Relaxed structures: CuGeNO

Films of CuGeNO with (010) faces were cut to different thicknesses. Each has the bulk's composition, and bare surfaces. Indices refer to the conventional cell of the ordered crystal (Pmc21). The in-plane lattice was held at the bulk's, and all atoms relaxed.

CuGeNO (Pmc21), relaxed in HSE06 (VASP):
{"group": "Pmc2_1", "cell": {"a": 3.072, "b": 6.709, "c": 5.235}, "sites": [["Cu", "2a", 0, 0.0101, 0.9615], ["Ge", "2b", 0.5, 0.351, 0.6541], ["N", "2a", 0, 0.2043, 0.7011], ["O", "2b", 0.5, 0.4291, 0.3329]]}

CuGeNO (Pmc21), relaxed in PBEsol (GPAW):
{"group": "Pmc2_1", "cell": {"a": 3.078, "b": 6.769, "c": 5.078}, "sites": [["Cu", "2a", 0, 0.0121, 0.9777], ["Ge", "2b", 0.5, 0.3513, 0.651], ["N", "2a", 0, 0.2048, 0.7135], ["O", "2b", 0.5, 0.4132, 0.3074]]}

The (010) surface of CuGeNO (Pmc21), 6.7 Å film, relaxed in HSE06 (VASP):
8
Lattice="5.2363 0 0 0 3.0725 0 0 0 19.5826" pbc="T T F"
N 3.647 0 7.931
Cu 0.321 0 8.104
Ge 3.236 1.536 8.749
O 1.434 1.536 9.122
O 4.052 1.536 10.461
Ge 0.618 1.536 10.833
Cu 2.939 0 11.478
N 1.029 0 11.652

The (010) surface of CuGeNO (Pmc21), 6.7 Å film, relaxed in PBEsol (GPAW):
8
Lattice="5.0777 0 0 0 3.0775 0 0 0 19.5826" pbc="T T F"
N 3.531 0 7.785
Cu 0.305 0 8.164
Ge 3.18 1.539 8.692
O 1.36 1.539 9.111
O 3.899 1.539 10.471
Ge 0.641 1.539 10.891
Cu 2.844 0 11.418
N 0.992 0 11.798

The (010) surface of CuGeNO (Pmc21), 6.7 Å film, relaxed in r2SCAN (VASP):
8
Lattice="5.1099 0 0 0 3.0665 0 0 0 19.5826" pbc="T T F"
N 3.549 0 7.842
Cu 0.318 0 8.12
Ge 3.181 1.533 8.706
O 1.382 1.533 9.13
O 3.937 1.533 10.453
Ge 0.626 1.533 10.877
Cu 2.873 0 11.463
N 0.994 0 11.741

The (010) surface of CuGeNO (Pmc21), 13.5 Å film, relaxed in HSE06 (VASP):
16
Lattice="5.2363 0 0 0 3.0725 0 0 0 26.321" pbc="T T F"
N 3.706 0 7.978
Cu 0.399 0 8.13
Ge 3.367 1.536 8.849
O 1.545 1.536 9.271
O 4.163 1.536 10.473
Ge 0.643 1.536 10.852
N 1.022 0 11.786
Cu 2.431 0 13.042
Cu 5.049 0 13.279
N 3.64 0 14.535
Ge 3.261 1.536 15.469
O 1.545 1.536 15.848
O 4.164 1.536 17.05
Ge 0.749 1.536 17.472
Cu 3.017 0 18.191
N 1.088 0 18.343

The (010) surface of CuGeNO (Pmc21), 13.5 Å film, relaxed in PBEsol (GPAW):
16
Lattice="5.0777 0 0 0 3.0775 0 0 0 26.321" pbc="T T F"
N 3.586 0 7.816
Cu 0.38 0 8.16
Ge 3.296 1.539 8.759
O 1.453 1.539 9.182
O 3.944 1.539 10.478
Ge 0.616 1.539 10.829
N 1.047 0 11.774
Cu 2.431 0 13.034
Cu 4.97 0 13.287
N 3.586 0 14.547
Ge 3.154 1.539 15.492
O 1.405 1.539 15.843
O 3.992 1.539 17.139
Ge 0.757 1.539 17.562
Cu 2.919 0 18.161
N 1.047 0 18.505

The (010) surface of CuGeNO (Pmc21), 20.2 Å film, relaxed in HSE06 (VASP):
24
Lattice="5.2363 0 0 0 3.0725 0 0 0 33.0594" pbc="T T F"
N 3.723 0 7.992
Cu 0.416 0 8.148
Ge 3.386 1.536 8.865
O 1.563 1.536 9.285
O 4.18 1.536 10.488
Ge 0.66 1.536 10.866
N 1.031 0 11.804
Cu 2.41 0 13.093
Cu 5.03 0 13.27
N 3.646 0 14.549
Ge 3.394 1.536 15.532
O 1.711 1.536 16.051
O 4.329 1.536 17.008
Ge 0.776 1.536 17.528
N 1.028 0 18.51
Cu 2.412 0 19.789
Cu 5.028 0 19.967
N 3.649 0 21.256
Ge 3.279 1.536 22.194
O 1.561 1.536 22.571
O 4.181 1.536 23.774
Ge 0.768 1.536 24.195
Cu 3.034 0 24.911
N 1.105 0 25.067

The (010) surface of CuGeNO (Pmc21), 20.2 Å film, relaxed in PBEsol (GPAW):
24
Lattice="5.0777 0 0 0 3.0775 0 0 0 33.0594" pbc="T T F"
N 3.604 0 7.793
Cu 0.399 0 8.137
Ge 3.315 1.539 8.736
O 1.473 1.539 9.161
O 3.963 1.539 10.454
Ge 0.634 1.539 10.808
N 1.057 0 11.757
Cu 2.417 0 13.043
Cu 4.955 0 13.248
N 3.594 0 14.532
Ge 3.271 1.539 15.523
O 1.526 1.539 15.941
O 4.065 1.539 17.118
Ge 0.732 1.539 17.537
N 1.055 0 18.528
Cu 2.416 0 19.812
Cu 4.955 0 20.016
N 3.596 0 21.303
Ge 3.173 1.539 22.252
O 1.424 1.539 22.605
O 4.011 1.539 23.898
Ge 0.776 1.539 24.324
Cu 2.938 0 24.922
N 1.065 0 25.267

The (010) surface of CuGeNO (Pmc21), 20.2 Å film, relaxed in r2SCAN (VASP):
24
Lattice="5.1099 0 0 0 3.0665 0 0 0 33.0594" pbc="T T F"
N 3.622 0 7.869
Cu 0.412 0 8.108
Ge 3.317 1.533 8.775
O 1.498 1.533 9.213
O 4.031 1.533 10.447
Ge 0.645 1.533 10.829
N 1.041 0 11.77
Cu 2.402 0 13.063
Cu 4.958 0 13.261
N 3.594 0 14.547
Ge 3.296 1.533 15.528
O 1.583 1.533 15.986
O 4.138 1.533 17.074
Ge 0.741 1.533 17.532
N 1.039 0 18.512
Cu 2.404 0 19.798
Cu 4.957 0 19.996
N 3.596 0 21.29
Ge 3.199 1.533 22.231
O 1.476 1.533 22.612
O 4.053 1.533 23.847
Ge 0.762 1.533 24.285
Cu 2.967 0 24.951
N 1.067 0 25.19
